Relaxed structures: Mn3Ge

Films of Mn3Ge with (0001) faces were cut to different thicknesses. Each has the bulk's composition, and bare surfaces. The in-plane lattice was held at the bulk's, and all atoms relaxed.

The (0001) surface of Mn3Ge (P63/mmc), 4.1 Å film, spin-polarized, relaxed in PBEsol (VASP):
8
Lattice="5.0861 0 0 -2.543 4.4046 0 0 0 15.0522" pbc="T T F"
Ge 0 2.936 6.254
Mn 1.242 0.717 6.639
Mn 3.844 0.717 6.639
Mn 2.543 2.971 6.639
Mn 0 1.434 8.414
Mn -1.301 3.688 8.414
Mn 1.301 3.688 8.414
Ge 2.543 1.468 8.798

The (0001) surface of Mn3Ge (P63/mmc), 6.2 Å film, spin-polarized, relaxed in PBEsol (VASP) (doubtful):
12
Lattice="5.0861 0 0 -2.543 4.4046 0 0 0 17.1045" pbc="T T F"
Ge 0 2.936 6.254
Mn 1.222 0.705 6.588
Mn 3.864 0.705 6.588
Mn 2.543 2.994 6.588
Mn 0 1.539 8.552
Ge 2.543 1.468 8.552
Mn -1.211 3.635 8.552
Mn 1.21 3.635 8.552
Mn 1.222 0.705 10.517
Mn 3.864 0.705 10.517
Mn 2.543 2.994 10.517
Ge 0 2.936 10.851

The (0001) surface of Mn3Ge (P63/mmc), 8.2 Å film, spin-polarized, relaxed in PBEsol (VASP):
16
Lattice="5.0861 0 0 -2.543 4.4046 0 0 0 19.1567" pbc="T T F"
Ge 0 2.936 6.326
Mn 1.256 0.725 6.571
Mn 3.83 0.725 6.571
Mn 2.543 2.954 6.571
Mn 0 1.419 8.543
Mn -1.314 3.695 8.543
Mn 1.314 3.695 8.543
Ge 2.543 1.468 8.601
Mn 1.229 0.71 10.613
Mn 3.857 0.71 10.613
Ge 0 2.936 10.556
Mn 2.543 2.985 10.613
Mn 0 1.451 12.586
Mn -1.287 3.679 12.586
Mn 1.287 3.679 12.586
Ge 2.543 1.468 12.831
